Relaxed structures: Nb3Ni5Sb5

One point defect at a time was put into Nb3Ni5Sb5: Ni-on-Nb antisite (site 2 of 2); Ni-on-Sb antisite (site 2 of 3); Nb interstitial. The perfect cell has 26 atoms. Its lattice was held, and the atoms relaxed.

Nb3Ni5Sb5 (C2), relaxed in PBEsol:
{"group": "C2", "cell": {"a": 12.95, "b": 5.91, "c": 9.182, "beta": 134.7}, "sites": [["Nb", "2a", 0, 0, 0], ["Nb", "4c", 0.1009, 0.5068, 0.7984], ["Ni", "2b", 0, 0.2883, 0.5], ["Ni", "4c", 0.0842, 0.758, 0.2815], ["Ni", "4c", 0.1941, 0.2415, 0.0858], ["Sb", "2a", 0, 0.4993, 0], ["Sb", "4c", 0.0973, 0.0074, 0.7749], ["Sb", "4c", 0.2078, 0.5117, 0.5925]]}

Nb3Ni5Sb5 (C2), relaxed in r2SCAN+rVV10:
{"group": "C2", "cell": {"a": 12.986, "b": 5.928, "c": 9.198, "beta": 134.66}, "sites": [["Nb", "2a", 0, 0.9998, 0], ["Nb", "4c", 0.1011, 0.5071, 0.7982], ["Ni", "2b", 0, 0.289, 0.5], ["Ni", "4c", 0.0837, 0.7579, 0.281], ["Ni", "4c", 0.1941, 0.2416, 0.0858], ["Sb", "2a", 0, 0.4992, 0], ["Sb", "4c", 0.0973, 0.0075, 0.7747], ["Sb", "4c", 0.2078, 0.5111, 0.5922]]}

A neutral Ni-on-Nb antisite (site 2 of 2) in Nb3Ni5Sb5 (C2), 26-atom cell, spin-polarized, relaxed in r2SCAN:
26
Lattice="-6.5191 -2.9721 -0.0058 -0.0154 2.9721 -6.5645 6.5037 -5.9442 -6.5587" pbc="T T T"
Ni 1.932 -4.513 -12.593
Sb 3.731 -2.925 -11.695
Sb 1.143 -5.842 -10.446
Ni 3.236 -1.263 -9.839
Sb -1.166 -2.94 -9.242
Ni 0.747 -4.431 -8.407
Sb 2.719 -2.938 -8.019
Ni 2.64 -5.913 -7.887
Nb -3.907 -2.928 -7.886
Ni 4.51 -4.508 -7.134
Ni -1.98 -1.551 -7.125
Sb 0.013 -5.961 -6.6
Nb 0.003 -2.979 -6.554
Sb -0.01 -0.007 -6.545
Ni 1.964 -1.523 -5.982
Nb -2.649 0.07 -5.255
Nb 3.873 -2.943 -5.24
Sb -2.735 -2.925 -5.076
Ni -0.739 -4.435 -4.721
Ni -0.746 1.553 -4.711
Sb 1.155 -2.903 -3.886
Ni -3.291 -1.241 -3.279
Sb -1.209 0.092 -2.648
Ni 0.712 -1.443 -1.851
Sb -3.797 -2.912 -1.472
Nb -0.014 -0.003 -0.014

A neutral Ni-on-Nb antisite (site 2 of 2) in Nb3Ni5Sb5 (C2), 26-atom cell, spin-polarized, relaxed in PBEsol (doubtful):
26
Lattice="-6.4751 -2.9547 -0.0036 -0.0132 2.9549 -6.5266 6.4621 -5.9098 -6.523" pbc="T T T"
Ni 1.921 -4.5 -12.512
Sb 3.699 -2.908 -11.637
Sb 1.135 -5.813 -10.381
Ni 3.217 -1.265 -9.788
Sb -1.151 -2.926 -9.191
Ni 0.75 -4.402 -8.368
Sb 2.71 -2.924 -7.973
Ni 2.624 -5.883 -7.831
Nb -3.881 -2.911 -7.841
Ni 4.488 -4.471 -7.094
Ni -1.965 -1.54 -7.084
Sb 0.027 -5.927 -6.565
Nb 0.008 -2.961 -6.521
Sb -0.007 -0.005 -6.508
Ni 1.952 -1.51 -5.945
Nb -2.621 -5.879 -5.218
Nb -2.627 0.071 -5.227
Sb -2.719 -2.91 -5.036
Ni -0.729 -4.407 -4.69
Ni -0.737 1.547 -4.671
Sb 1.147 -2.887 -3.865
Ni -3.273 -1.234 -3.257
Sb -1.212 0.097 -2.629
Ni 0.701 -1.431 -1.847
Sb -3.769 -2.895 -1.47
Nb -0.019 -0.003 -0.013

A neutral Ni-on-Nb antisite (site 2 of 2) in Nb3Ni5Sb5 (C2), 26-atom cell, spin-polarized, relaxed in r2SCAN+rVV10:
26
Lattice="-6.4929 -2.964 -0.009 -0.0186 2.964 -6.5418 6.4743 -5.9279 -6.5328" pbc="T T T"
Ni 1.916 -4.499 -12.548
Sb 3.705 -2.918 -11.649
Sb 1.129 -5.827 -10.407
Ni 3.218 -1.262 -9.803
Sb -1.159 -2.934 -9.215
Ni 0.742 -4.419 -8.381
Sb 2.707 -2.931 -7.996
Ni 2.624 -5.898 -7.854
Nb -3.892 -2.92 -7.859
Ni 4.487 -4.497 -7.111
Ni -1.974 -1.546 -7.104
Sb 0.01 -5.944 -6.58
Nb 0 -2.97 -6.531
Sb -0.012 -0.005 -6.522
Ni 1.953 -1.518 -5.957
Nb 3.854 -2.935 -5.223
Nb -2.643 0.069 -5.24
Sb -2.729 -2.917 -5.052
Ni -0.737 -4.422 -4.702
Ni -0.745 1.55 -4.69
Sb 1.144 -2.896 -3.869
Ni -3.28 -1.237 -3.267
Sb -1.202 0.091 -2.643
Ni 0.708 -1.438 -1.847
Sb -3.78 -2.903 -1.474
Nb -0.015 -0.002 -0.014

A neutral Ni-on-Sb antisite (site 2 of 3) in Nb3Ni5Sb5 (C2), 26-atom cell, relaxed in r2SCAN:
26
Lattice="-6.5191 -2.9721 -0.0058 -0.0154 2.9721 -6.5645 6.5037 -5.9442 -6.5587" pbc="T T T"
Ni 1.954 -4.49 -12.602
Sb 3.765 -2.919 -11.686
Sb 1.163 -5.849 -10.49
Ni 3.232 -1.349 -9.777
Sb -1.202 -2.916 -9.249
Ni 0.729 -4.409 -8.439
Nb 2.635 -5.853 -7.931
Nb -3.915 -3.002 -7.847
Ni 2.624 -2.934 -7.73
Ni 4.517 -4.489 -7.172
Ni -1.979 -1.549 -7.139
Nb -0.008 -8.89 -6.605
Sb -0.012 -5.94 -6.575
Nb 0.053 -2.951 -6.583
Sb -0.03 0.01 -6.576
Ni 1.918 -1.48 -5.914
Nb 3.803 -2.944 -5.299
Nb -2.633 0.054 -5.267
Sb -2.719 -2.921 -5.098
Ni -0.765 -4.438 -4.745
Ni -0.735 1.563 -4.738
Sb 1.14 -2.971 -3.858
Ni -3.25 -1.248 -3.303
Sb -1.153 0.078 -2.699
Ni 0.756 -1.452 -1.852
Sb -3.771 -2.937 -1.495

A neutral Ni-on-Sb antisite (site 2 of 3) in Nb3Ni5Sb5 (C2), 26-atom cell, relaxed in PBEsol:
26
Lattice="-6.4751 -2.9547 -0.0036 -0.0132 2.9549 -6.5266 6.4621 -5.9098 -6.523" pbc="T T T"
Ni 1.945 -4.46 -12.537
Sb 3.742 -2.901 -11.626
Sb 1.156 -5.809 -10.435
Ni 3.212 -1.371 -9.709
Sb -1.196 -2.902 -9.198
Ni 0.732 -4.367 -8.408
Nb 2.621 -5.811 -7.89
Nb 2.589 -0.048 -7.785
Ni 2.595 -2.91 -7.659
Ni 4.493 -4.454 -7.146
Ni -1.964 -1.544 -7.102
Nb -0.006 -8.833 -6.575
Sb -0.01 -5.899 -6.552
Nb 0.063 -2.93 -6.545
Sb -0.03 0.011 -6.538
Ni 1.898 -1.459 -5.841
Nb 3.778 -2.931 -5.269
Nb -2.615 0.054 -5.244
Sb -2.694 -2.903 -5.059
Ni -0.753 -4.418 -4.713
Ni -0.724 1.559 -4.707
Sb 1.134 -2.968 -3.829
Ni -3.226 -1.243 -3.284
Sb -1.136 0.077 -2.692
Ni 0.75 -1.449 -1.851
Sb -3.742 -2.924 -1.494

A neutral Ni-on-Sb antisite (site 2 of 3) in Nb3Ni5Sb5 (C2), 26-atom cell, relaxed in r2SCAN+rVV10:
26
Lattice="-6.4929 -2.964 -0.009 -0.0186 2.964 -6.5418 6.4743 -5.9279 -6.5328" pbc="T T T"
Ni 1.937 -4.476 -12.558
Sb 3.74 -2.913 -11.638
Sb 1.148 -5.833 -10.451
Ni 3.211 -1.359 -9.73
Sb -1.199 -2.913 -9.221
Ni 0.731 -4.387 -8.414
Nb 2.623 -5.837 -7.902
Nb -3.901 -2.995 -7.816
Ni 2.612 -2.919 -7.713
Ni 4.495 -4.471 -7.151
Ni -1.973 -1.545 -7.119
Nb -0.014 -8.863 -6.584
Sb -0.016 -5.92 -6.558
Nb 0.052 -2.941 -6.559
Sb -0.033 0.011 -6.554
Ni 1.906 -1.475 -5.882
Nb 3.784 -2.939 -5.277
Nb -2.628 0.053 -5.254
Sb -2.711 -2.914 -5.075
Ni -0.763 -4.428 -4.726
Ni -0.734 1.56 -4.72
Sb 1.13 -2.969 -3.839
Ni -3.239 -1.246 -3.295
Sb -1.144 0.076 -2.696
Ni 0.751 -1.448 -1.85
Sb -3.754 -2.93 -1.499

A neutral Nb interstitial in Nb3Ni5Sb5 (C2), 26-atom cell, relaxed in r2SCAN:
27
Lattice="-6.5191 -2.9721 -0.0058 -0.0154 2.9721 -6.5645 6.5037 -5.9442 -6.5587" pbc="T T T"
Ni 1.946 -4.503 -12.468
Sb 3.908 -2.908 -11.681
Nb 1.244 -2.889 -10.613
Sb 1.152 -5.992 -10.442
Ni 3.146 -1.322 -9.821
Sb -1.327 -2.914 -9.191
Ni 0.701 -4.293 -8.636
Sb 2.744 -2.951 -7.979
Nb -3.93 -2.939 -7.852
Nb 2.611 -5.885 -7.85
Ni 4.59 -4.516 -7.186
Ni -1.997 -1.555 -7.095
Sb -0.059 -5.899 -6.755
Nb 0.02 -8.894 -6.567
Sb -0.029 -0.017 -6.58
Nb -0.001 -2.996 -6.545
Ni 1.952 -1.486 -6
Nb 3.869 -2.933 -5.263
Nb -2.628 0.019 -5.215
Sb -2.734 -2.949 -5.05
Ni -0.731 -4.467 -4.653
Ni -0.722 1.494 -4.717
Sb 1.129 -2.802 -3.891
Ni -3.243 -1.271 -3.236
Sb -1.154 0.055 -2.668
Ni 0.741 -1.428 -1.826
Sb -3.783 -2.92 -1.424

A neutral Nb interstitial in Nb3Ni5Sb5 (C2), 26-atom cell, relaxed in PBEsol:
27
Lattice="-6.4751 -2.9547 -0.0036 -0.0132 2.9549 -6.5266 6.4621 -5.9098 -6.523" pbc="T T T"
Ni 1.936 -4.473 -12.399
Sb 3.89 -2.892 -11.608
Nb 1.241 -2.875 -10.551
Sb 1.147 -5.959 -10.377
Ni 3.127 -1.312 -9.77
Sb -1.315 -2.893 -9.139
Ni 0.698 -4.272 -8.581
Sb 2.734 -2.931 -7.938
Nb 2.595 -5.853 -7.8
Nb -3.9 -2.923 -7.807
Ni 4.558 -4.491 -7.15
Ni -1.98 -1.546 -7.057
Sb -0.061 -5.865 -6.717
Nb 0.022 -8.84 -6.526
Nb 0.002 -2.977 -6.51
Sb -0.028 -0.016 -6.543
Ni 1.939 -1.479 -5.962
Nb 3.846 -2.918 -5.238
Nb -2.61 0.019 -5.188
Sb -2.716 -2.932 -5.016
Ni -0.709 1.483 -4.681
Ni -0.72 -4.437 -4.627
Sb 1.118 -2.779 -3.869
Ni -3.22 -1.269 -3.215
Sb -1.143 0.054 -2.654
Ni 0.732 -1.419 -1.821
Sb -3.756 -2.905 -1.419

A neutral Nb interstitial in Nb3Ni5Sb5 (C2), 26-atom cell, relaxed in r2SCAN+rVV10:
27
Lattice="-6.4929 -2.964 -0.009 -0.0186 2.964 -6.5418 6.4743 -5.9279 -6.5328" pbc="T T T"
Ni 1.934 -4.49 -12.424
Sb 3.892 -2.901 -11.634
Nb 1.233 -2.88 -10.58
Sb 1.14 -5.98 -10.4
Ni 3.129 -1.319 -9.788
Sb -1.327 -2.905 -9.16
Ni 0.692 -4.282 -8.607
Sb 2.732 -2.943 -7.954
Nb 2.597 -5.869 -7.818
Nb -3.918 -2.932 -7.826
Ni 4.567 -4.503 -7.162
Ni -1.992 -1.55 -7.073
Sb -0.066 -5.881 -6.736
Sb -0.034 -0.016 -6.559
Nb 0.02 -8.867 -6.543
Nb -0.004 -2.989 -6.522
Ni 1.939 -1.482 -5.974
Nb 3.85 -2.926 -5.244
Nb -2.621 0.018 -5.2
Sb -2.73 -2.941 -5.029
Ni -0.717 1.489 -4.697
Ni -0.732 -4.45 -4.633
Sb 1.117 -2.791 -3.874
Ni -3.23 -1.27 -3.226
Sb -1.146 0.053 -2.662
Ni 0.737 -1.422 -1.822
Sb -3.764 -2.914 -1.427
